SrPd2Al (Pmmn)

The starting structure is a calculated one from the Alexandria database (agm005703222).

Our DFT code relaxed the cell in r2SCAN, with our DFT code's soft PAW datasets, plane waves to 500 eV, Gaussian smearing of 0.1 eV. A copy was also relaxed with PBEsol (our DFT code) and the machine-learned potential PET-OMat-S.

Computing times, on virtual CPUs of a shared Intel Xeon server
Method | k-points | One run
r2SCAN (our DFT code) | 8×5×6 | 2.3 min on 1 CPU
PBEsol (our DFT code) | 8×5×6 | 90 s on 1 CPU
r2SCAN+rVV10 (VASP) | 8×5×6 | not given
HSE06 (our DFT code) | 7×4×5 | 2 min on 4 CPUs
HSE12s+SOC (our DFT code) | 7×4×5 | 8.2 min on 12 CPUs
PET-OMat-S | n/a | under 1 s on 1 CPU
One run is the wall time to compute the 8-atom cell from scratch, at fixed geometry with those k-points, plus any analysis of its bands, orbitals and charges, which differs between methods.

The resistivity is only the part that phonons cause in a perfect, ordered crystal, by the Boltzmann equation with harmonic phonons and no thermal expansion. In tests, half of 74 compounds measured 1.1 to 2 times r2SCAN's value, or 1.2 to 2.1 times PBEsol's, in part from their defects. A quarter measured more, carbides often several times as much, and a few about a third less than was computed. The mean over directions is the inverse of the mean conductivity, and is near a polycrystal's value.

Formation energy (eV/atom): r2SCAN gives −0.793, PBEsol gives −0.733, PET-OMat-S gives −0.749
Volume per atom (Å³): r2SCAN gives 22.10, PBEsol gives 21.55, PET-OMat-S gives 22.66
Resistivity from phonons at 300 K (mean over directions), in μΩ cm: r2SCAN gives 11.0, PBEsol gives 10.2
Bulk modulus (GPa): PBEsol gives 60, PET-OMat-S gives 51

It has no band gap in r2SCAN. It has none in HSE06 or HSE12s+SOC either.

At 0 K, r2SCAN finds no imaginary vibration in a supercell of 96 atoms.

The crystal is orthorhombic (Pmmn). Its primitive cell in fractional coordinates:
a, b, c = 4.281, 6.936, 5.955 Å; α, β, γ = 90°, 90°, 90°
Al 0.5 0 0.3809
Al 0 0.5 0.6191
Sr 0.5 0.5 0.1401
Sr 0 0 0.8599
Pd 0.5 0.303 0.6351
Pd 0 0.197 0.3649
Pd 0.5 0.697 0.6351
Pd 0 0.803 0.3649